Relaxed structures: Ge7SSe3Te3

In Ge7SSe3Te3, one Te atom in 12 (site 2 of 3) was replaced by As or Bi. All runs used one cell of 56 atoms, in which the atoms and the lattice relaxed.

As substituting for Te (site 2 of 3) in Ge7SSe3Te3 (Cm), 1 in 12, relaxed in r2SCAN:
56
Lattice="0 -7.9499 0 7.7326 -3.9749 -0.0823 3.7981 0 22.7751" pbc="T T T"
Ge 7.668 -7.95 0.021
Ge 7.674 -3.975 0.021
Ge 3.786 -5.963 0.062
Ge 3.786 -1.987 0.062
Se 6.752 -9.935 1.483
Se 2.866 -7.95 1.529
Se 6.752 -5.965 1.483
Se 2.858 -3.975 1.521
Ge 4.846 -7.95 3.233
Ge 4.844 -3.975 3.221
Ge 1.007 -5.959 3.259
Ge 1.007 -1.99 3.259
Te 7.755 -7.95 4.846
Te 7.721 -3.975 4.824
Te 3.857 -5.955 4.891
Te 3.857 -1.995 4.891
Ge 5.985 -9.954 6.728
Ge 5.985 -5.946 6.728
Ge 2.048 -7.95 6.79
Ge 2.066 -3.975 6.84
S 8.914 -9.975 8.024
S 5.119 -7.95 8.026
S 8.914 -5.925 8.024
S 5.191 -3.975 8.034
Ge 6.972 -7.95 9.597
Ge 7.052 -3.975 9.636
Ge 3.035 -6.119 9.773
Ge 3.035 -1.831 9.773
Te 6.001 -9.937 11.259
As 2.106 -7.95 11.309
Te 6.001 -5.963 11.259
Te 2.129 -3.975 11.301
Ge 4.088 -7.95 12.921
Ge 8.195 -9.986 12.982
Ge 8.195 -5.914 12.982
Ge 4.217 -3.975 13.112
Se 7.303 -7.95 14.463
Se 3.299 -5.967 14.549
Se 7.245 -3.975 14.507
Se 3.299 -1.983 14.549
Ge 9.24 -7.95 16.103
Ge 5.356 -5.979 16.136
Ge 5.356 -1.971 16.136
Ge 9.212 -3.975 16.151
Se 8.305 -9.937 17.625
Se 4.478 -7.95 17.649
Se 8.305 -5.962 17.625
Se 4.508 -3.975 17.633
Ge 10.308 -9.936 19.267
Ge 6.471 -7.95 19.31
Ge 10.308 -5.964 19.267
Ge 6.487 -3.975 19.297
Te 9.346 -7.95 20.957
Te 5.486 -5.96 20.99
Te 9.354 -3.975 20.959
Te 5.486 -1.99 20.99

As substituting for Te (site 2 of 3) in Ge7SSe3Te3 (Cm), 1 in 12, relaxed in PBEsol:
56
Lattice="0 -7.923 0 7.1608 -3.9615 0.0882 4.0203 0 22.8424" pbc="T T T"
Ge 3.595 -5.943 0.141
Ge 3.595 -1.98 0.141
Ge 0.017 0 0.09
Ge 7.169 -7.923 0.192
Se 2.604 -7.923 1.628
Se 2.591 -3.962 1.622
Se 6.174 -9.903 1.671
Se 6.174 -5.944 1.671
Ge 4.67 -7.923 3.3
Ge 1.089 -5.933 3.254
Ge 4.659 -3.962 3.283
Ge 1.089 -1.99 3.254
Te 7.221 -7.923 5.036
Te 3.622 -5.934 4.986
Te 7.197 -3.962 5.018
Te 3.622 -1.989 4.986
Ge 2.126 -7.923 6.802
Ge 2.142 -3.962 6.849
Ge 5.718 -9.939 6.881
Ge 5.718 -5.907 6.881
S 8.343 -9.937 8.227
S 4.765 -7.923 8.181
S 8.343 -5.909 8.227
S 4.835 -3.962 8.19
Ge 6.751 -7.923 9.672
Ge 6.827 -3.962 9.725
Ge 3.098 -6.113 9.783
Ge 3.098 -1.81 9.783
Te 2.187 -3.962 11.329
Te 5.759 -9.901 11.373
As 2.124 -7.923 11.352
Te 5.759 -5.945 11.373
Ge 4.123 -7.923 12.975
Ge 7.93 -9.961 13.128
Ge 7.93 -5.885 13.128
Ge 4.29 -3.962 13.174
Se 6.942 -7.923 14.644
Se 3.319 -5.949 14.642
Se 3.319 -1.974 14.642
Se 6.919 -3.962 14.686
Ge 8.965 -7.923 16.247
Ge 5.419 -5.966 16.238
Ge 5.419 -1.957 16.238
Ge 8.969 -3.962 16.324
Se 8.012 -9.903 17.823
Se 4.448 -7.923 17.773
Se 8.012 -5.943 17.823
Se 4.467 -3.962 17.763
Ge 10.103 -9.898 19.444
Ge 6.517 -7.923 19.424
Ge 10.103 -5.948 19.444
Ge 6.524 -3.962 19.387
Te 5.491 -5.938 21.131
Te 5.491 -1.985 21.131
Te 9.074 -7.923 21.167
Te 9.083 -3.962 21.166

As substituting for Te (site 2 of 3) in Ge7SSe3Te3 (Cm), 1 in 12, relaxed in HSE06:
56
Lattice="0 -7.9638 0 7.5801 -3.9819 -0.0543 3.8058 0 22.772" pbc="T T T"
Ge 7.532 -7.964 0.055
Ge 3.73 -5.974 0.077
Ge 7.536 -3.982 0.056
Ge 3.73 -1.99 0.077
Se 6.597 -9.951 1.511
Se 2.797 -7.964 1.543
Se 6.597 -5.977 1.511
Se 2.787 -3.982 1.532
Ge 4.789 -7.964 3.24
Ge 1.024 -5.969 3.249
Ge 4.787 -3.982 3.227
Ge 1.024 -1.995 3.249
Te 7.582 -3.982 4.845
Te 7.615 -7.964 4.867
Te 3.792 -5.963 4.898
Te 3.792 -2.001 4.898
Ge 5.91 -9.976 6.748
Ge 5.91 -5.952 6.748
Ge 2.057 -7.964 6.786
Ge 2.074 -3.982 6.832
S 8.756 -9.993 8.047
S 5.019 -7.964 8.042
S 8.756 -5.934 8.047
S 5.109 -3.982 8.045
Ge 6.888 -7.964 9.603
Ge 6.985 -3.982 9.646
Ge 3.026 -6.133 9.773
Ge 3.026 -1.831 9.773
Te 5.913 -9.956 11.263
As 2.088 -7.964 11.308
Te 5.913 -5.971 11.263
Te 2.119 -3.982 11.297
Ge 4.069 -7.964 12.931
Ge 8.079 -10.001 13.013
Ge 8.079 -5.926 13.013
Ge 4.202 -3.982 13.117
Se 7.169 -7.964 14.48
Se 3.272 -5.976 14.547
Se 7.114 -3.982 14.525
Se 3.272 -1.988 14.547
Ge 9.119 -7.964 16.121
Ge 5.325 -5.988 16.156
Ge 9.096 -3.982 16.171
Ge 5.325 -1.975 16.156
Se 8.181 -9.957 17.646
Se 8.181 -5.971 17.646
Se 4.453 -3.982 17.65
Se 4.425 -7.964 17.662
Ge 10.201 -9.954 19.289
Ge 6.431 -7.964 19.319
Ge 10.201 -5.973 19.289
Ge 6.445 -3.982 19.306
Te 9.228 -7.964 20.974
Te 5.439 -5.972 20.998
Te 9.235 -3.982 20.979
Te 5.439 -1.992 20.998

Bi substituting for Te (site 2 of 3) in Ge7SSe3Te3 (Cm), 1 in 12, relaxed in r2SCAN:
56
Lattice="0 -7.9901 0 7.8242 -3.995 -0.1103 3.7609 0 22.7644" pbc="T T T"
Ge 7.738 -7.99 -0.005
Ge 7.744 -3.995 -0.004
Ge 3.824 -5.995 0.055
Ge 3.824 -1.995 0.055
Se 6.829 -9.991 1.448
Se 6.829 -5.989 1.448
Se 2.897 -7.99 1.502
Se 2.896 -3.995 1.505
Ge 4.877 -7.99 3.2
Ge 1.005 -5.99 3.229
Ge 4.869 -3.995 3.198
Ge 1.005 -2 3.229
Te 7.82 -7.99 4.76
Te 7.822 -3.995 4.769
Te 3.893 -5.995 4.858
Te 3.893 -1.995 4.858
Ge 6.057 -10 6.667
Ge 6.057 -5.981 6.667
Ge 2.037 -7.99 6.768
Ge 2.038 -3.995 6.767
S 8.977 -9.968 7.93
S 8.977 -6.012 7.93
S 5.234 -7.99 7.969
S 5.243 -3.995 7.959
Ge 7.047 -7.99 9.58
Ge 3.052 -6.003 9.621
Ge 7.056 -3.995 9.615
Ge 3.052 -1.987 9.621
Te 6.02 -9.984 11.231
Te 6.02 -5.997 11.231
Bi 2.053 -7.99 11.313
Te 2.146 -3.995 11.27
Ge 8.151 -10.015 13.009
Ge 8.151 -5.965 13.009
Ge 4.241 -7.99 13.086
Ge 4.265 -3.995 13.1
Se 7.258 -7.99 14.525
Se 7.23 -3.995 14.509
Se 3.368 -5.985 14.57
Se 3.368 -2.005 14.57
Ge 9.265 -7.99 16.112
Ge 9.253 -3.995 16.134
Ge 5.36 -6 16.187
Ge 5.36 -1.99 16.187
Se 8.373 -9.991 17.608
Se 8.373 -5.989 17.608
Se 4.443 -7.99 17.671
Se 4.475 -3.995 17.667
Ge 10.364 -9.988 19.261
Ge 6.445 -7.99 19.312
Ge 10.364 -5.992 19.261
Ge 6.463 -3.995 19.308
Te 9.376 -7.99 20.937
Te 9.386 -3.995 20.935
Te 5.476 -5.99 20.985
Te 5.476 -2 20.985

Bi substituting for Te (site 2 of 3) in Ge7SSe3Te3 (Cm), 1 in 12, relaxed in PBEsol (doubtful: it relaxed to a cell whose proportions differ from the given one's by over 8%):
56
Lattice="0 -7.9521 0 7.2004 -3.9761 0.0881 4.0402 0 22.8841" pbc="T T T"
Ge 3.61 -5.967 0.14
Ge 3.61 -1.985 0.14
Ge 7.199 -7.952 0.188
Ge 7.208 -3.976 0.188
Se 2.615 -7.952 1.62
Se 2.611 -3.976 1.621
Se 6.213 -9.942 1.666
Se 6.213 -5.963 1.666
Ge 1.088 -5.957 3.237
Ge 1.088 -1.995 3.237
Ge 4.683 -7.952 3.284
Ge 4.673 -3.976 3.273
Te 7.245 -7.952 5.005
Te 3.643 -5.966 4.969
Te 7.246 -3.976 5.005
Te 3.643 -1.986 4.969
Ge 2.126 -7.952 6.788
Ge 2.136 -3.976 6.8
Ge 5.746 -9.958 6.85
Ge 5.746 -5.946 6.85
S 4.813 -3.976 8.144
S 8.391 -9.921 8.192
S 4.845 -7.952 8.151
S 8.391 -5.983 8.192
Ge 6.799 -7.952 9.682
Ge 3.159 -5.974 9.651
Ge 6.794 -3.976 9.717
Ge 3.159 -1.978 9.651
Te 2.211 -3.976 11.344
Te 5.783 -9.932 11.392
Bi 2.152 -7.952 11.369
Te 5.783 -5.972 11.392
Ge 7.908 -9.955 13.197
Ge 4.299 -7.952 13.179
Ge 7.908 -5.949 13.197
Ge 4.324 -3.976 13.212
Se 3.37 -5.956 14.708
Se 6.936 -3.976 14.748
Se 3.37 -1.996 14.708
Se 6.948 -7.952 14.767
Ge 9.016 -7.952 16.341
Ge 5.436 -5.973 16.309
Ge 5.436 -1.979 16.309
Ge 9.011 -3.976 16.38
Se 4.463 -7.952 17.843
Se 4.484 -3.976 17.837
Se 8.074 -9.944 17.882
Se 8.074 -5.96 17.882
Ge 10.153 -9.94 19.498
Ge 6.536 -7.952 19.477
Ge 10.153 -5.964 19.498
Ge 6.549 -3.976 19.458
Te 9.123 -7.952 21.22
Te 5.523 -5.961 21.182
Te 9.13 -3.976 21.22
Te 5.523 -1.991 21.182
